Relaxed structures: Al8PAs5Sb2

In Al8PAs5Sb2, every Al atom was replaced by Ga or In. Each began in the structure of Al8PAs5Sb2, and the atoms and the lattice relaxed within its symmetry.

Ga8PAs5Sb2 (R3m), relaxed in PBEsol (doubtful: two programs disagree under PBEsol):
{"group": "R3m", "cell": {"a": 4.066, "c": 79.703}, "sites": [["As", "3a", 0, 0, 0.0946], ["As", "3a", 0, 0, 0.3466], ["As", "3a", 0, 0, 0.5935], ["As", "3a", 0, 0, 0.7206], ["As", "3a", 0, 0, 0.8403], ["Ga", "3a", 0, 0, 0.0034], ["Ga", "3a", 0, 0, 0.1254], ["Ga", "3a", 0, 0, 0.2502], ["Ga", "3a", 0, 0, 0.3775], ["Ga", "3a", 0, 0, 0.497], ["Ga", "3a", 0, 0, 0.6241], ["Ga", "3a", 0, 0, 0.7515], ["Ga", "3a", 0, 0, 0.8708], ["P", "3a", 0, 0, 0.4674], ["Sb", "3a", 0, 0, 0.2171], ["Sb", "3a", 0, 0, 0.9702]]}

In8PAs5Sb2 (R3m), relaxed in PBEsol:
{"group": "R3m", "cell": {"a": 4.363, "c": 85.601}, "sites": [["As", "3a", 0, 0, 0.0945], ["As", "3a", 0, 0, 0.3464], ["As", "3a", 0, 0, 0.5934], ["As", "3a", 0, 0, 0.7205], ["As", "3a", 0, 0, 0.8404], ["In", "3a", 0, 0, 0.0032], ["In", "3a", 0, 0, 0.1253], ["In", "3a", 0, 0, 0.2502], ["In", "3a", 0, 0, 0.3773], ["In", "3a", 0, 0, 0.4972], ["In", "3a", 0, 0, 0.6241], ["In", "3a", 0, 0, 0.7513], ["In", "3a", 0, 0, 0.871], ["P", "3a", 0, 0, 0.4673], ["Sb", "3a", 0, 0, 0.2173], ["Sb", "3a", 0, 0, 0.9703]]}

Ga8PAs5Sb2 (R3m), held on the lattice of Al8PAs5Sb2, relaxed in r2SCAN:
{"group": "R3m", "cell": {"a": 4.083, "c": 80.213}, "sites": [["As", "3a", 0, 0, 0.0945], ["As", "3a", 0, 0, 0.3465], ["As", "3a", 0, 0, 0.5935], ["As", "3a", 0, 0, 0.7206], ["As", "3a", 0, 0, 0.8405], ["Ga", "3a", 0, 0, 0.0032], ["Ga", "3a", 0, 0, 0.1253], ["Ga", "3a", 0, 0, 0.2502], ["Ga", "3a", 0, 0, 0.3773], ["Ga", "3a", 0, 0, 0.4972], ["Ga", "3a", 0, 0, 0.6241], ["Ga", "3a", 0, 0, 0.7513], ["Ga", "3a", 0, 0, 0.8711], ["P", "3a", 0, 0, 0.4676], ["Sb", "3a", 0, 0, 0.2171], ["Sb", "3a", 0, 0, 0.9701]]}

Ga8PAs5Sb2 (R3m), held on the lattice of Al8PAs5Sb2, relaxed in PBEsol:
{"group": "R3m", "cell": {"a": 4.077, "c": 80.082}, "sites": [["As", "3a", 0, 0, 0.1597], ["As", "3a", 0, 0, 0.2793], ["As", "3a", 0, 0, 0.4065], ["As", "3a", 0, 0, 0.6534], ["As", "3a", 0, 0, 0.9054], ["Ga", "3a", 0, 0, 0.1292], ["Ga", "3a", 0, 0, 0.2485], ["Ga", "3a", 0, 0, 0.3759], ["Ga", "3a", 0, 0, 0.503], ["Ga", "3a", 0, 0, 0.6226], ["Ga", "3a", 0, 0, 0.7498], ["Ga", "3a", 0, 0, 0.8746], ["Ga", "3a", 0, 0, 0.9966], ["P", "3a", 0, 0, 0.5326], ["Sb", "3a", 0, 0, 0.0298], ["Sb", "3a", 0, 0, 0.7829]]}
